Relaxed structures: MgAl2TiO6

In MgAl2TiO6, one O atom in 24 (site 1 of 2) was replaced by H, P or S. All runs used one cell of 40 atoms, in which the atoms and the lattice relaxed.

MgAl2TiO6 (R3), relaxed in PBEsol:
{"group": "R3", "cell": {"a": 4.925, "c": 13.261}, "sites": [["Al", "3a", 0, 0, 0.2905], ["Al", "3a", 0, 0, 0.7862], ["Mg", "3a", 0, 0, 0.0002], ["O", "9b", 0.0145, 0.3627, 0.551], ["O", "9b", 0.0223, 0.6328, 0.0545], ["Ti", "3a", 0, 0, 0.496]]}

MgAl2TiO6 (R3), relaxed in r2SCAN:
{"group": "R3", "cell": {"a": 4.918, "c": 13.263}, "sites": [["Al", "3a", 0, 0, 0.2905], ["Al", "3a", 0, 0, 0.7862], ["Mg", "3a", 0, 0, 0.9994], ["O", "9b", 0.0141, 0.3633, 0.5513], ["O", "9b", 0.0215, 0.6329, 0.0545], ["Ti", "3a", 0, 0, 0.4958]]}

MgAl2TiO6 (R3), relaxed in r2SCAN+D3(BJ):
{"group": "R3", "cell": {"a": 4.904, "c": 13.211}, "sites": [["Al", "3a", 0, 0, 0.2905], ["Al", "3a", 0, 0, 0.7863], ["Mg", "3a", 0, 0, 0.9995], ["O", "9b", 0.0142, 0.3639, 0.5513], ["O", "9b", 0.0213, 0.633, 0.0544], ["Ti", "3a", 0, 0, 0.496]]}

H substituting for O (site 1 of 2) in MgAl2TiO6 (R3), 1 in 24, spin-polarized, relaxed in HSE06:
40
Lattice="0.02 5.6603 4.4031 -4.918 2.8209 -4.4135 -4.9517 -2.8634 4.4237" pbc="T T T"
O -5.641 1.27 -1.525
O -3.294 2.926 -1.514
O -5.802 4.135 -1.543
Al -4.94 2.801 -0.543
Mg -4.915 0.004 0.045
Mg -2.461 4.224 -0.01
O -6.793 -0.137 0.736
O -1.878 -0.114 0.724
O -9.001 1.615 0.729
O -4.05 1.634 0.711
O -6.407 2.67 0.688
O -1.425 2.67 0.718
O -6.501 5.864 0.746
O -3.89 6.988 0.71
O -4.332 4.167 0.765
Al -4.859 5.728 1.52
Al -7.378 1.408 1.58
Al -2.461 1.423 1.607
Ti -4.911 2.761 2.143
O -5.653 -1.511 2.888
O -3.304 0.096 2.871
O -5.912 1.284 2.89
O -8.112 2.75 2.891
O -3.055 2.745 2.896
O -0.785 4.374 2.874
O -8.29 5.563 2.871
O -3.399 5.583 2.858
H -5.841 4.35 2.968
Al -4.938 -0.007 3.837
Al -2.444 4.212 3.809
Al -7.457 4.213 3.885
Mg -4.982 -2.824 4.407
Mg -2.472 1.414 4.397
O -4.339 1.292 5.124
O -6.557 3.038 5.127
O -3.912 4.066 5.115
Al -4.93 2.792 5.98
Ti -4.951 -0.055 6.55
Ti -2.456 4.225 6.54
Ti -7.375 4.227 6.589

H substituting for O (site 1 of 2) in MgAl2TiO6 (R3), 1 in 24, spin-polarized, relaxed in PBEsol:
40
Lattice="0.0124 5.6831 4.4071 -4.931 2.8348 -4.4122 -4.957 -2.864 4.4222" pbc="T T T"
O -5.65 1.287 -1.515
O -3.307 2.963 -1.512
O -5.845 4.164 -1.537
Al -4.952 2.827 -0.562
Mg -4.924 0.01 0.047
Mg -2.472 4.242 0.002
O -6.803 -0.125 0.729
O -1.881 -0.109 0.715
O -9.019 1.636 0.724
O -4.064 1.656 0.724
O -6.403 2.687 0.714
O -1.435 2.683 0.713
O -6.526 5.895 0.742
O -3.91 7.013 0.714
O -4.352 4.179 0.762
Al -4.88 5.748 1.535
Al -7.405 1.413 1.592
Al -2.45 1.417 1.607
Ti -4.901 2.766 2.135
Ti -7.398 -1.428 2.187
O -5.642 -1.504 2.884
O -3.302 0.118 2.873
O -5.906 1.315 2.884
O -8.122 2.767 2.895
O -3.108 2.767 2.888
H -5.851 4.361 2.925
O -0.807 4.398 2.874
O -8.317 5.582 2.875
O -3.434 5.596 2.869
Al -4.938 -0.004 3.842
Al -2.462 4.247 3.821
Al -7.475 4.234 3.89
Mg -4.982 -2.829 4.41
Mg -2.473 1.42 4.413
O -4.345 1.307 5.125
O -6.572 3.056 5.123
O -3.927 4.087 5.109
Al -4.945 2.814 5.982
Ti -4.957 -0.031 6.56
Ti -2.472 4.242 6.557

H substituting for O (site 1 of 2) in MgAl2TiO6 (R3), 1 in 24, spin-polarized, relaxed in r2SCAN:
40
Lattice="0.019 5.6685 4.4054 -4.927 2.8268 -4.4169 -4.9578 -2.8664 4.4256" pbc="T T T"
O -5.643 1.274 -1.524
O -3.305 2.939 -1.512
O -5.821 4.139 -1.542
Al -4.95 2.807 -0.54
Mg -4.924 0.002 0.04
Mg -2.467 4.232 -0.012
O -6.801 -0.132 0.731
O -1.878 -0.109 0.718
O -9.014 1.618 0.723
O -4.058 1.636 0.713
O -6.418 2.675 0.689
O -1.432 2.675 0.712
O -6.512 5.872 0.739
O -3.901 6.998 0.706
O -4.34 4.174 0.762
Al -4.869 5.738 1.517
Al -7.392 1.411 1.578
Al -2.464 1.424 1.603
Ti -7.405 -1.436 2.195
Ti -4.916 2.767 2.153
O -5.65 -1.509 2.888
O -3.31 0.108 2.874
O -5.921 1.288 2.888
O -8.118 2.754 2.893
O -3.063 2.754 2.892
O -0.792 4.387 2.876
O -8.307 5.566 2.873
O -3.412 5.585 2.862
H -5.854 4.354 2.969
Al -4.943 -0.006 3.843
Al -2.449 4.221 3.817
Al -7.464 4.221 3.889
Mg -4.985 -2.829 4.405
Mg -2.474 1.415 4.397
O -4.342 1.299 5.122
O -6.565 3.04 5.126
O -3.92 4.072 5.111
Al -4.936 2.798 5.978
Ti -4.958 -0.053 6.562
Ti -2.461 4.232 6.554

H substituting for O (site 1 of 2) in MgAl2TiO6 (R3), 1 in 24, spin-polarized, relaxed in r2SCAN+D3(BJ):
40
Lattice="0.0204 5.6526 4.3869 -4.9137 2.819 -4.4003 -4.94 -2.8578 4.4046" pbc="T T T"
O -5.624 1.272 -1.517
O -3.296 2.935 -1.509
O -5.806 4.125 -1.538
Al -4.935 2.799 -0.54
Mg -4.907 0.003 0.039
Mg -2.46 4.22 -0.011
O -6.778 -0.131 0.721
O -1.871 -0.107 0.713
O -8.985 1.612 0.714
O -4.046 1.632 0.708
O -6.4 2.669 0.682
O -1.429 2.668 0.707
O -6.491 5.855 0.733
O -3.889 6.977 0.702
O -4.327 4.162 0.756
Al -4.855 5.719 1.514
Al -7.368 1.405 1.57
Al -2.457 1.421 1.596
Ti -4.905 2.763 2.147
Ti -7.381 -1.432 2.183
O -3.401 5.567 2.849
O -5.628 -1.506 2.872
O -3.301 0.111 2.86
O -5.902 1.282 2.874
O -8.089 2.747 2.877
O -3.052 2.746 2.88
H -5.83 4.351 2.945
O -0.79 4.377 2.863
O -8.281 5.549 2.858
Al -4.926 -0.006 3.824
Al -2.441 4.209 3.801
Al -7.436 4.209 3.867
Mg -4.966 -2.822 4.386
Mg -2.465 1.412 4.378
O -4.325 1.296 5.098
O -6.539 3.031 5.096
O -3.906 4.062 5.088
Al -4.918 2.791 5.953
Ti -4.939 -0.052 6.534
Ti -2.45 4.222 6.529

P substituting for O (site 1 of 2) in MgAl2TiO6 (R3), 1 in 24, spin-polarized, relaxed in HSE06:
40
Lattice="-0.0792 5.8186 4.5818 -4.8714 2.8261 -4.3863 -5.0529 -2.8397 4.58" pbc="T T T"
O -3.271 2.987 -1.504
O -5.856 4.277 -1.421
O -5.744 1.532 -1.307
Al -4.88 2.964 -0.511
Mg -0.063 0.056 -0.015
Mg -5.015 0.119 0.158
Mg -7.423 4.305 0.183
O -4.266 4.184 0.749
O -1.881 -0.11 0.8
O -3.999 1.667 0.753
O -1.451 2.732 0.792
O -6.91 -0.088 0.939
O -9.089 1.703 0.942
O -6.599 6.037 0.924
O -4.024 7.123 0.913
O -6.42 2.704 0.961
Al -4.854 5.688 1.554
Al -2.384 1.414 1.672
Al -7.512 1.434 1.796
Ti -4.853 2.526 2.235
Ti -7.463 -1.408 2.383
Ti -7.428 7.224 2.431
O -3.371 0.159 2.995
O -0.879 4.465 3.033
O -5.75 -1.458 3.096
O -5.949 1.292 3.096
O -3.21 2.84 3.067
P -5.896 4.365 3.056
O -3.4 5.766 3.053
O -8.319 2.825 3.211
O -8.506 5.793 3.185
Al -2.59 4.361 4.025
Al -4.998 -0.008 4.055
Al -7.747 4.386 4.275
Mg -7.454 1.492 4.643
O -4.463 1.427 5.375
O -4.073 4.275 5.353
O -6.757 3.183 5.53
Al -5.06 2.987 6.241
Ti -5.119 0.156 6.795

P substituting for O (site 1 of 2) in MgAl2TiO6 (R3), 1 in 24, spin-polarized, relaxed in PBEsol:
40
Lattice="-0.072 5.8235 4.5699 -4.8915 2.8322 -4.3876 -5.0686 -2.8515 4.572" pbc="T T T"
O -3.289 2.998 -1.502
O -5.876 4.28 -1.427
O -5.755 1.52 -1.324
Al -4.909 2.965 -0.497
Mg -0.063 0.062 -0.007
Mg -5.037 0.109 0.15
Mg -7.447 4.311 0.187
O -4.01 1.668 0.734
O -1.892 -0.118 0.782
O -1.451 2.723 0.778
O -4.274 4.19 0.758
O -6.937 -0.09 0.925
O -9.113 1.702 0.923
O -6.425 2.705 0.926
O -6.616 6.039 0.923
O -4.039 7.142 0.905
Al -4.859 5.705 1.578
Al -2.391 1.403 1.666
Al -7.53 1.446 1.787
Ti -4.84 2.515 2.243
Ti -7.492 -1.399 2.385
Ti -7.45 7.211 2.42
O -3.379 0.166 2.978
P -5.924 4.337 3.038
O -0.88 4.479 3.025
O -3.423 5.775 3.034
O -5.759 -1.468 3.072
O -5.979 1.286 3.078
O -3.197 2.846 3.059
O -8.34 2.81 3.186
O -8.536 5.792 3.166
Al -5.01 -0.009 4.041
Al -2.593 4.377 4.017
Al -7.772 4.382 4.261
Mg -7.477 1.479 4.638
O -4.082 4.272 5.326
O -4.479 1.424 5.351
O -6.784 3.178 5.505
Al -5.084 2.988 6.222
Ti -5.136 0.145 6.787

P substituting for O (site 1 of 2) in MgAl2TiO6 (R3), 1 in 24, spin-polarized, relaxed in r2SCAN:
40
Lattice="-0.0744 5.8263 4.5839 -4.8801 2.8283 -4.3917 -5.0617 -2.8475 4.5819" pbc="T T T"
O -3.283 2.997 -1.504
O -5.87 4.275 -1.423
O -5.745 1.53 -1.309
Al -4.893 2.966 -0.501
Mg -0.059 0.056 -0.017
Mg -5.02 0.116 0.145
Mg -7.434 4.309 0.178
O -4.002 1.667 0.748
O -4.266 4.194 0.745
O -1.882 -0.111 0.791
O -1.455 2.731 0.786
O -6.919 -0.09 0.932
O -9.099 1.697 0.932
O -6.427 2.703 0.944
O -6.602 6.038 0.921
O -4.031 7.132 0.91
Al -4.855 5.694 1.559
Al -2.385 1.41 1.666
Al -7.52 1.435 1.789
Ti -4.85 2.521 2.249
Ti -7.48 -1.408 2.393
Ti -7.439 7.223 2.437
O -3.379 0.167 2.996
P -5.911 4.362 3.05
O -0.882 4.479 3.039
O -5.753 -1.465 3.093
O -5.97 1.283 3.096
O -3.203 2.851 3.073
O -3.414 5.77 3.057
O -8.325 2.822 3.208
O -8.522 5.789 3.187
Al -2.587 4.371 4.033
Al -5.007 -0.01 4.057
Al -7.753 4.383 4.282
Mg -7.465 1.486 4.639
O -4.469 1.43 5.37
O -4.078 4.279 5.353
O -6.767 3.177 5.527
Al -5.07 2.989 6.241
Ti -5.128 0.152 6.805

P substituting for O (site 1 of 2) in MgAl2TiO6 (R3), 1 in 24, spin-polarized, relaxed in r2SCAN+D3(BJ):
40
Lattice="-0.0705 5.8025 4.5576 -4.8682 2.8195 -4.3739 -5.0486 -2.8425 4.5599" pbc="T T T"
O -3.277 2.991 -1.496
O -5.853 4.256 -1.419
O -5.721 1.515 -1.317
Al -4.884 2.951 -0.496
Mg -0.059 0.058 -0.015
Mg -5.008 0.111 0.142
Mg -7.413 4.292 0.174
O -3.989 1.658 0.736
O -4.253 4.179 0.745
O -1.878 -0.112 0.781
O -1.45 2.718 0.776
O -6.901 -0.091 0.924
O -9.073 1.687 0.922
O -6.406 2.69 0.926
O -6.582 6.011 0.913
O -4.021 7.11 0.903
Al -4.837 5.678 1.565
Al -2.38 1.402 1.658
Al -7.498 1.433 1.781
Ti -4.83 2.508 2.238
Ti -7.462 -1.401 2.383
Ti -7.417 7.186 2.417
O -3.371 0.168 2.978
P -5.898 4.335 3.033
O -0.879 4.466 3.02
O -3.41 5.746 3.035
O -5.732 -1.464 3.071
O -5.957 1.274 3.076
O -3.183 2.838 3.052
O -8.299 2.803 3.184
O -8.499 5.76 3.167
Al -4.991 -0.012 4.034
Al -2.575 4.356 4.008
Al -7.734 4.36 4.255
Mg -7.448 1.472 4.616
O -4.455 1.422 5.337
O -4.065 4.257 5.32
O -6.751 3.157 5.494
Al -5.059 2.973 6.209
Ti -5.115 0.141 6.771

S substituting for O (site 1 of 2) in MgAl2TiO6 (R3), 1 in 24, relaxed in HSE06:
40
Lattice="-0.0579 5.7662 4.5296 -4.9065 2.8376 -4.4067 -5.0239 -2.8387 4.5369" pbc="T T T"
O -3.284 2.987 -1.505
O -5.87 4.256 -1.475
O -5.691 1.456 -1.441
Al -4.934 2.918 -0.565
Mg -0.059 0.06 -0.011
Mg -7.425 4.287 0.138
Mg -4.986 0.065 0.161
O -4.015 1.65 0.746
O -4.327 4.174 0.743
O -1.884 -0.094 0.776
O -6.406 2.654 0.816
O -1.448 2.728 0.765
O -6.611 6.012 0.825
O -4.027 7.086 0.85
O -6.907 -0.095 0.887
O -9.09 1.708 0.873
Al -4.928 5.721 1.549
Al -7.494 1.435 1.716
Al -2.395 1.419 1.66
Ti -4.864 2.61 2.146
Ti -7.455 -1.411 2.327
O -5.729 -1.45 3.035
O -3.337 0.136 2.975
O -5.919 1.33 3.011
O -3.193 2.807 2.984
O -0.86 4.442 2.976
O -3.405 5.72 2.998
O -8.288 2.811 3.117
S -5.865 4.379 3.052
O -8.49 5.744 3.105
Al -4.98 0.011 3.994
Al -2.557 4.326 3.966
Al -7.729 4.344 4.163
Mg -7.477 1.46 4.576
O -4.428 1.397 5.304
O -4.004 4.214 5.337
O -6.733 3.14 5.427
Al -5.044 2.935 6.177
Ti -5.068 0.107 6.724
Ti -2.544 4.341 6.743
